Relaxed structures: LiLa2FeO6

In LiLa2FeO6, one Li atom in 4 was replaced by Cr, Ru or Pd. All runs used one cell of 40 atoms, in which the atoms and the lattice relaxed.

LiLa2FeO6 (R-3), spin-polarized, not the ground state, relaxed in HSE03:
{"group": "R-3", "cell": {"a": 5.451, "c": 13.057}, "sites": [["Fe", "3b", 0, 0, 0.5], ["La", "6c", 0, 0, 0.2499], ["Li", "3a", 0, 0, 0], ["O", "18f", 0.0204, 0.5626, 0.2468]]}

Cr substituting for Li in LiLa2FeO6 (R-3), 1 in 4, spin-polarized, not the ground state, relaxed in r2SCAN:
{"group": "R-3", "cell": {"a": 10.996, "c": 13.201}, "sites": [["Cr", "3a", 0, 0, 0], ["Fe", "3b", 0, 0, 0.5], ["Fe", "9d", 0, 0.5, 0.5], ["La", "6c", 0, 0, 0.246], ["La", "18f", 0.0116, 0.5118, 0.2516], ["Li", "9e", 0, 0.5, 0], ["O", "18f", 0.0041, 0.7769, 0.7605], ["O", "18f", 0.0201, 0.2843, 0.7442], ["O", "18f", 0.0327, 0.1565, 0.9174], ["O", "18f", 0.0659, 0.908, 0.4204]]}

Cr substituting for Li in LiLa2FeO6 (R-3), 1 in 4, spin-polarized, not the ground state, relaxed in PBEsol:
{"group": "R-3", "cell": {"a": 10.816, "c": 13.001}, "sites": [["Cr", "3a", 0, 0, 0], ["Fe", "3b", 0, 0, 0.5], ["Fe", "9d", 0, 0.5, 0.5], ["La", "6c", 0, 0, 0.2512], ["La", "18f", 0.0124, 0.5101, 0.2501], ["Li", "9e", 0, 0.5, 0], ["O", "18f", 0.0039, 0.7751, 0.7585], ["O", "18f", 0.0157, 0.2804, 0.7459], ["O", "18f", 0.0456, 0.1653, 0.9157], ["O", "18f", 0.0678, 0.9076, 0.4192]]}

Cr substituting for Li in LiLa2FeO6 (R-3), 1 in 4, spin-polarized, not the ground state, relaxed in r2SCAN+rVV10:
{"group": "R-3", "cell": {"a": 10.95, "c": 13.151}, "sites": [["Cr", "3a", 0, 0, 0], ["Fe", "3b", 0, 0, 0.5], ["Fe", "9d", 0, 0.5, 0.5], ["La", "6c", 0, 0, 0.2467], ["La", "18f", 0.0112, 0.5113, 0.2513], ["Li", "9e", 0, 0.5, 0], ["O", "18f", 0.0033, 0.7757, 0.7603], ["O", "18f", 0.0191, 0.2827, 0.7443], ["O", "18f", 0.0345, 0.1573, 0.9175], ["O", "18f", 0.0667, 0.9085, 0.4202]]}

Ru substituting for Li in LiLa2FeO6 (R-3), 1 in 4, spin-polarized, not the ground state, relaxed in r2SCAN (doubtful):
{"group": "R-3", "cell": {"a": 11.07, "c": 13.202}, "sites": [["Fe", "3b", 0, 0, 0.5], ["Fe", "9d", 0, 0.5, 0.5], ["La", "6c", 0, 0, 0.2521], ["La", "18f", 0.0196, 0.5183, 0.2502], ["Li", "9e", 0, 0.5, 0], ["O", "18f", 0.0054, 0.7788, 0.7609], ["O", "18f", 0.0238, 0.2875, 0.7429], ["O", "18f", 0.0247, 0.1535, 0.9152], ["O", "18f", 0.0693, 0.9084, 0.4201], ["Ru", "3a", 0, 0, 0]]}

Ru substituting for Li in LiLa2FeO6 (R-3), 1 in 4, spin-polarized, not the ground state, relaxed in PBEsol (doubtful):
{"group": "R-3", "cell": {"a": 10.969, "c": 13.105}, "sites": [["Fe", "3b", 0, 0, 0.5], ["Fe", "9d", 0, 0.5, 0.5], ["La", "6c", 0, 0, 0.2492], ["La", "18f", 0.0201, 0.5196, 0.2511], ["Li", "9e", 0, 0.5, 0], ["O", "18f", 0.003, 0.7772, 0.7617], ["O", "18f", 0.0236, 0.1543, 0.9141], ["O", "18f", 0.0241, 0.2869, 0.741], ["O", "18f", 0.0702, 0.9103, 0.4193], ["Ru", "3a", 0, 0, 0]]}

Ru substituting for Li in LiLa2FeO6 (R-3), 1 in 4, spin-polarized, not the ground state, relaxed in r2SCAN+rVV10 (doubtful):
{"group": "R-3", "cell": {"a": 11.03, "c": 13.164}, "sites": [["Fe", "3b", 0, 0, 0.5], ["Fe", "9d", 0, 0.5, 0.5], ["La", "6c", 0, 0, 0.2533], ["La", "18f", 0.0186, 0.5174, 0.2498], ["Li", "9e", 0, 0.5, 0], ["O", "18f", 0.0043, 0.778, 0.7612], ["O", "18f", 0.0225, 0.2859, 0.743], ["O", "18f", 0.0286, 0.1559, 0.9161], ["O", "18f", 0.0696, 0.9086, 0.4199], ["Ru", "3a", 0, 0, 0]]}

Ru substituting for Li in LiLa2FeO6 (R-3), 1 in 4, spin-polarized, not the ground state, relaxed in HSE03 (doubtful):
{"group": "R-3", "cell": {"a": 11.065, "c": 13.189}, "sites": [["Fe", "3b", 0, 0, 0.5], ["Fe", "9d", 0, 0.5, 0.5], ["La", "6c", 0, 0, 0.2519], ["La", "18f", 0.0199, 0.5188, 0.2505], ["Li", "9e", 0, 0.5, 0], ["O", "18f", 0.0065, 0.7808, 0.761], ["O", "18f", 0.0246, 0.1529, 0.9159], ["O", "18f", 0.025, 0.2895, 0.7429], ["O", "18f", 0.0678, 0.9075, 0.4203], ["Ru", "3a", 0, 0, 0]]}

Ru substituting for Li in LiLa2FeO6 (R-3), 1 in 4, spin-polarized, not the ground state, relaxed in HSE06 (doubtful):
{"group": "R-3", "cell": {"a": 11.059, "c": 13.184}, "sites": [["Fe", "3b", 0, 0, 0.5], ["Fe", "9d", 0, 0.5, 0.5], ["La", "6c", 0, 0, 0.2519], ["La", "18f", 0.0199, 0.5188, 0.2505], ["Li", "9e", 0, 0.5, 0], ["O", "18f", 0.0065, 0.7807, 0.7611], ["O", "18f", 0.0247, 0.1529, 0.9159], ["O", "18f", 0.0249, 0.2894, 0.7429], ["O", "18f", 0.0679, 0.9077, 0.4203], ["Ru", "3a", 0, 0, 0]]}

Pd substituting for Li in LiLa2FeO6 (R-3), 1 in 4, spin-polarized, not the ground state, relaxed in r2SCAN:
{"group": "R-3", "cell": {"a": 11.064, "c": 13.224}, "sites": [["Fe", "3b", 0, 0, 0.5], ["Fe", "9d", 0, 0.5, 0.5], ["La", "6c", 0, 0, 0.2448], ["La", "18f", 0.0145, 0.5162, 0.2523], ["Li", "9e", 0, 0.5, 0], ["O", "18f", 0.0042, 0.7778, 0.761], ["O", "18f", 0.0222, 0.2857, 0.743], ["O", "18f", 0.0287, 0.1596, 0.9142], ["O", "18f", 0.0657, 0.9084, 0.4205], ["Pd", "3a", 0, 0, 0]]}

Pd substituting for Li in LiLa2FeO6 (R-3), 1 in 4, spin-polarized, not the ground state, relaxed in PBEsol (doubtful):
{"group": "R-3", "cell": {"a": 10.9, "c": 13.045}, "sites": [["Fe", "3b", 0, 0, 0.5], ["Fe", "9d", 0, 0.5, 0.5], ["La", "6c", 0, 0, 0.2493], ["La", "18f", 0.0155, 0.5146, 0.2511], ["Li", "9e", 0, 0.5, 0], ["O", "18f", 0.003, 0.777, 0.7604], ["O", "18f", 0.0193, 0.2833, 0.743], ["O", "18f", 0.0416, 0.1712, 0.9124], ["O", "18f", 0.0685, 0.9089, 0.4193], ["Pd", "3a", 0, 0, 0]]}

Pd substituting for Li in LiLa2FeO6 (R-3), 1 in 4, spin-polarized, not the ground state, relaxed in r2SCAN+rVV10:
{"group": "R-3", "cell": {"a": 11.018, "c": 13.172}, "sites": [["Fe", "3b", 0, 0, 0.5], ["Fe", "9d", 0, 0.5, 0.5], ["La", "6c", 0, 0, 0.2455], ["La", "18f", 0.0141, 0.5157, 0.2519], ["Li", "9e", 0, 0.5, 0], ["O", "18f", 0.0034, 0.7767, 0.7608], ["O", "18f", 0.021, 0.2842, 0.7431], ["O", "18f", 0.0305, 0.1607, 0.9145], ["O", "18f", 0.0664, 0.9088, 0.4203], ["Pd", "3a", 0, 0, 0]]}

Pd substituting for Li in LiLa2FeO6 (R-3), 1 in 4, spin-polarized, not the ground state, relaxed in HSE03:
{"group": "R-3", "cell": {"a": 11.057, "c": 13.209}, "sites": [["Fe", "3b", 0, 0, 0.5], ["Fe", "9d", 0, 0.5, 0.5], ["La", "6c", 0, 0, 0.2433], ["La", "18f", 0.0154, 0.5174, 0.2528], ["Li", "9e", 0, 0.5, 0], ["O", "18f", 0.0054, 0.7791, 0.761], ["O", "18f", 0.0241, 0.288, 0.7425], ["O", "18f", 0.0251, 0.1565, 0.914], ["O", "18f", 0.0648, 0.9079, 0.4211], ["Pd", "3a", 0, 0, 0]]}

Pd substituting for Li in LiLa2FeO6 (R-3), 1 in 4, spin-polarized, not the ground state, relaxed in HSE06:
{"group": "R-3", "cell": {"a": 11.054, "c": 13.2}, "sites": [["Fe", "3b", 0, 0, 0.5], ["Fe", "9d", 0, 0.5, 0.5], ["La", "6c", 0, 0, 0.2436], ["La", "18f", 0.0151, 0.5172, 0.2527], ["Li", "9e", 0, 0.5, 0], ["O", "18f", 0.0056, 0.7792, 0.7608], ["O", "18f", 0.0238, 0.2877, 0.7428], ["O", "18f", 0.0255, 0.1566, 0.9142], ["O", "18f", 0.0644, 0.9076, 0.421], ["Pd", "3a", 0, 0, 0]]}
